Monoclinic Li3Mn2NiO6 from first principles

The starting structure is Materials Project mp-756831.

VASP relaxed the atoms and the lattice in PBE+U, with PBE PAW potentials (Li_sv, O, Mn_pv, Ni_pv), a 520 eV cutoff, Gaussian smearing of 0.05 eV, U = 3.9 eV on Mn d, U = 6.2 eV on Ni d and 8×4×2 k-points along the computed cell's own vectors. r2SCAN was run once at that geometry, with no U, from the same starting spins. The spins are collinear and spin–orbit coupling is left out, so no moment has an orbital part. An atom's moment is the part within a sphere round it, so the atoms' moments needn't add up to the cell's. In a test, such moments on V to Ni lay typically 0.2 to 0.4 μB from measured ordered moments. In a test, a search of spin orders like the one below ended with antiparallel spins for three in four known antiferromagnets, and with parallel ones for seven in eight ferromagnets.

Computing times, on virtual CPUs of a shared server
Method | k-points | Work | Runs | Total CPU time
PBE+U (VASP) | 8×4×2 | 1 cell of 24 atoms, relaxed | 20 | 18 h
r2SCAN (VASP) | 8×4×2 | 1 cell of 24 atoms, fixed geometry | 1 | 98 min
A total includes any relaxation, mostly from another method's geometry, and further runs for band edges, spin states, other properties or references, whose cells and meshes can differ.

A machine-learned potential finds that the relaxed structure, once disturbed, distorts and gains about 18 meV per atom or more. In a metal, r2SCAN tends to overstate moments. The PBE+U formation energy is against the pure elements, each relaxed by the same method but with no U on Mn or Ni. It includes the fitted corrections of Wang et al. (2021) that the Materials Project uses: −0.687 eV for each O, −1.668 eV for each Mn and −2.541 eV for each Ni. In a test on known compounds, such values lay typically 0.05 eV per atom from measured enthalpies, and over 0.18 in one case of ten. It doesn't show whether the crystal is stable against other compounds.

The crystal is monoclinic (C2/m). Its 24-atom cell in fractional coordinates:
a, b, c = 2.989, 5.965, 12.619 Å; α, β, γ = 76.48°, 90°, 90°
Li 0.5 0.5 0
Li 0.5 0.8274 0.3366
Li 0 0.6726 0.1634
Li 0 0 0.5
Li 0 0.3274 0.8366
Li 0.5 0.1726 0.6634
O 0 0.5631 0.331
O 0.5 0.9369 0.169
O 0.5 0.3965 0.1737
O 0 0.1035 0.3263
O 0 0.239 0.0112
O 0.5 0.261 0.4888
O 0.5 0.0631 0.831
O 0 0.4369 0.669
O 0 0.8965 0.6737
O 0.5 0.6035 0.8263
O 0.5 0.739 0.5112
O 0 0.761 0.9888
Mn 0.5 0.3362 0.3346
Mn 0 0.1638 0.1655
Mn 0 0.8362 0.8346
Mn 0.5 0.6638 0.6654
Ni 0.5 0 0
Ni 0 0.5 0.5

Spin moments in μB, in the same order of atoms:
PBE+U: 0.00 0.00 0.00 0.00 0.00 0.00 −0.10 0.10 0.01 −0.01 0.09 −0.09 0.10 −0.10 −0.01 0.01 −0.09 0.09 3.58 −3.58 −3.58 3.58 1.74 −1.74
r2SCAN: 0.00 0.00 0.00 0.00 0.00 0.00 −0.05 0.05 −0.02 0.02 0.10 −0.10 0.05 −0.05 0.02 −0.02 −0.10 0.10 3.36 −3.36 −3.36 3.36 1.62 −1.62

Property | Method and value
Net spin moment of the 24-atom cell | PBE+U gives 0.00 μB, r2SCAN gives 0.00 μB
Formation energy | PBE+U gives −1.985 eV/atom
Volume | PBE+U gives 9.11 Å³ per atom

In PBE+U the state given has antiparallel spins that cancel, and no gap or one of under 0.1 eV. Its spins started with sizes of 5 μB on Mn and 3 μB on Ni. The cell was doubled to hold this order. The crystal was first relaxed from a start with parallel spins, and two other patterns of signs were then tried at that geometry. The lower lay 9 meV per atom of Mn or Ni below the first state, so it was relaxed in its turn and is the one given. The first had parallel spins, with a net moment of 18.00 μB for this cell. So small a difference leaves the true order open. The relaxation kept the symmetry of the atoms and their starting spins. Any distortions of under 0.02 Å were then averaged out.